Crystal record: Li2Mn3Te4 (Cm)

Li2Mn3Te4 was modelled from Na2Mn3Te4 (Cm) by replacing Na by Li.

PBEsol: plane-wave DFT (GPAW), gave the structure
PET-OMat-S: machine-learned potential, relaxed for itself
SCAN: meta-GGA DFT (VASP), at the PBEsol geometry

Computing times, on virtual CPUs of a shared Intel Xeon server
Method | k-points | One run
PBEsol (GPAW) | 7×5×7 | 3.9 min on 8 CPUs
SCAN (VASP) | 7×5×7 | not given
HSE06 (VASP) | 4×3×4 | not given
PET-OMat-S | n/a | under 1 s on 1 CPU
One run is the wall time to compute the 9-atom cell from scratch, at fixed geometry with those k-points, plus any analysis of its bands, orbitals and charges, which differs between methods.

Spin-orbit coupling is left out of the properties listed below, though the crystal holds Te. The formation energy's elemental references include antiferromagnetic fcc Mn. The density of states is a broadened average over interpolated bands, and can be 20% or more from the value at the Fermi level itself. The spins were started parallel, and another order may lie lower.

data_Li2Mn3Te4
_symmetry_space_group_name_H-M 'Cm'
_symmetry_Int_Tables_number 8
_cell_length_a 15.985
_cell_length_b 4.275
_cell_length_c 7.46
_cell_angle_alpha 90
_cell_angle_beta 117.13
_cell_angle_gamma 90
loop_
_atom_site_label
_atom_site_fract_x
_atom_site_fract_y
_atom_site_fract_z
Li1 0.7739 0 0.7625
Li2 0.2567 0 0.2577
Mn1 0.4267 0 0.7681
Mn2 0.064 0 0.7199
Mn3 0.5457 0 0.2348
Te1 0.1362 0 0.4609
Te2 0.624 0 0.97
Te3 0.8757 0 0.5202
Te4 0.3617 0 0.0349

Band gap (eV): PBEsol gives 0.00, SCAN gives 0.17
Formation energy (eV/atom): PBEsol gives −0.192, PET-OMat-S gives −0.368
Spin moment per atom (μB): PBEsol gives 1.57, SCAN gives 1.67
Volume per atom (Å³): PBEsol gives 25.21, PET-OMat-S gives 27.79
Density of states within 0.4 eV of E_F (states/eV per atom): PBEsol gives 0.52

It has no band gap in PBEsol, and the states at the Fermi level are mainly Mn d.

At 0 K, PET-OMat-S finds almost no stiffness against one strain.